Tetragonal TiCoNiAl from first principles

The starting structure is that of NiAl (Pm-3m), with half of the Al replaced by Ti and half of the Ni replaced by Co in one ordered arrangement.

Structure relaxed by PBE in the program VASP. Relaxed separately: the machine-learned potential MACE-MPA-0.

Computing times, on virtual CPUs of a shared server
Method | k-points | One run
PBE (VASP) | 12×12×6 | 2.6 min on 1 CPU
MACE-MPA-0 | n/a | under 1 s on 1 CPU
One run is the wall time to compute the 4-atom cell from scratch, at fixed geometry with those k-points, plus any analysis of its bands, orbitals and charges, which differs between methods.

The density of states is a broadened average over interpolated bands, and can be 20% or more from the value at the Fermi level itself. The Fermi velocity is from interpolated bands, which at times puts it 10 to 20% too low. Bulk TiCoNiAl was computed with parallel spins. At its relaxed geometry under PBE, the lower of two antiparallel starts ends within 15 meV per magnetic atom, so the true order is left open.

The crystal is tetragonal (P4mm). Its primitive cell in fractional coordinates:
a, b, c = 2.986, 2.986, 5.73 Å; α, β, γ = 90°, 90°, 90°
Al 0.5 0.5 0.7492
Ti 0.5 0.5 0.2441
Co 0 0 0.0047
Ni 0 0 0.5019

Property | PBE | MACE-MPA-0
Formation energy (eV/atom) | −0.521 | −0.539
Spin moment per atom (μB) | 0.21 | n/a
Volume per atom (Å³) | 12.77 | 12.65
Bulk modulus (GPa) | n/a | 166
Density of states at E_F (states/eV per atom) | 0.80 | n/a
Highest phonon at Γ (cm⁻¹) | 368 | 358
Mean Fermi velocity (10⁵ m/s) | 2.7 | n/a

It has no band gap in PBE, and the states at the Fermi level are mainly Co d, Ti d and Ni d. PBE in the program GPAW has no result, as it didn't converge within the allowed steps. PBEsol in the program GPAW has no result, as it didn't converge within the allowed steps.

At 0 K, PBE finds no imaginary vibration at the zone centre.